Relaxed structures: FeRh4AuGa2

One point defect at a time was put into FeRh4AuGa2: Fe-on-Ga antisite (next to 4 Fe and 8 Rh); Rh-on-Ga antisite (next to 4 Fe and 8 Rh); Au vacancy. The perfect cell has 32 atoms. Its lattice was held, and the atoms relaxed.

A neutral Fe-on-Ga antisite (next to 4 Fe and 8 Rh) in FeRh4AuGa2 (P4/mmm), 32-atom cell, spin-polarized, relaxed in PBEsol:
{"group": "I4/mmm", "cell": {"a": 8.096, "c": 13.513}, "sites": [["Au", "4d", 0, 0.5, 0.25], ["Au", "4e", 0, 0, 0.2496], ["Fe", "2a", 0, 0, 0], ["Fe", "8h", 0.2497, 0.2497, 0], ["Ga", "2b", 0, 0, 0.5], ["Ga", "4c", 0, 0.5, 0], ["Ga", "8f", 0.25, 0.25, 0.25], ["Rh", "16n", 0, 0.249, 0.1148], ["Rh", "16n", 0, 0.25, 0.3845]]}

A neutral Fe-on-Ga antisite (next to 4 Fe and 8 Rh) in FeRh4AuGa2 (P4/mmm), 32-atom cell, spin-polarized, relaxed in r2SCAN (doubtful: it relaxed to a cell whose proportions differ from the given one's by over 8%):
{"group": "I4/mmm", "cell": {"a": 8.46, "c": 12.616}, "sites": [["Au", "4d", 0, 0.5, 0.25], ["Au", "4e", 0, 0, 0.2525], ["Fe", "2b", 0, 0, 0.5], ["Fe", "8h", 0.2499, 0.2499, 0], ["Ga", "2a", 0, 0, 0], ["Ga", "4c", 0, 0.5, 0], ["Ga", "8f", 0.25, 0.25, 0.25], ["Rh", "16n", 0, 0.2491, 0.1166], ["Rh", "16n", 0, 0.2507, 0.3846]]}

A neutral Rh-on-Ga antisite (next to 4 Fe and 8 Rh) in FeRh4AuGa2 (P4/mmm), 32-atom cell, spin-polarized, relaxed in PBEsol:
{"group": "I4/mmm", "cell": {"a": 8.096, "c": 13.513}, "sites": [["Au", "4d", 0, 0.5, 0.25], ["Au", "4e", 0, 0, 0.2548], ["Fe", "8h", 0.239, 0.239, 0], ["Ga", "2b", 0, 0, 0.5], ["Ga", "4c", 0, 0.5, 0], ["Ga", "8f", 0.25, 0.25, 0.25], ["Rh", "2a", 0, 0, 0], ["Rh", "16n", 0, 0.2505, 0.1223], ["Rh", "16n", 0, 0.2515, 0.3881]]}

A neutral Rh-on-Ga antisite (next to 4 Fe and 8 Rh) in FeRh4AuGa2 (P4/mmm), 32-atom cell, spin-polarized, relaxed in r2SCAN (doubtful: it relaxed to a cell whose proportions differ from the given one's by over 8%):
{"group": "I4/mmm", "cell": {"a": 8.46, "c": 12.616}, "sites": [["Au", "4d", 0, 0.5, 0.25], ["Au", "4e", 0, 0, 0.2514], ["Fe", "8h", 0.2445, 0.2445, 0.5], ["Ga", "2a", 0, 0, 0], ["Ga", "4c", 0, 0.5, 0], ["Ga", "8f", 0.25, 0.25, 0.25], ["Rh", "2b", 0, 0, 0.5], ["Rh", "16n", 0, 0.249, 0.115], ["Rh", "16n", 0, 0.2544, 0.38]]}

A neutral Au vacancy in FeRh4AuGa2 (P4/mmm), 32-atom cell, spin-polarized, relaxed in PBEsol:
{"group": "I4/mmm", "cell": {"a": 8.096, "c": 13.513}, "sites": [["Au", "2a", 0, 0, 0], ["Au", "4c", 0, 0.5, 0], ["Fe", "8f", 0.25, 0.25, 0.25], ["Ga", "4d", 0, 0.5, 0.25], ["Ga", "4e", 0, 0, 0.2532], ["Ga", "8h", 0.2416, 0.2416, 0.5], ["Rh", "16n", 0, 0.2492, 0.3685], ["Rh", "16n", 0, 0.2493, 0.1342]]}

A neutral Au vacancy in FeRh4AuGa2 (P4/mmm), 32-atom cell, spin-polarized, relaxed in r2SCAN (doubtful):
{"group": "I4/mmm", "cell": {"a": 8.46, "c": 12.616}, "sites": [["Au", "2a", 0, 0, 0], ["Au", "4c", 0, 0.5, 0], ["Fe", "8f", 0.25, 0.25, 0.25], ["Ga", "4d", 0, 0.5, 0.25], ["Ga", "4e", 0, 0, 0.2551], ["Ga", "8h", 0.243, 0.243, 0.5], ["Rh", "16n", 0, 0.248, 0.3701], ["Rh", "16n", 0, 0.249, 0.1341]]}
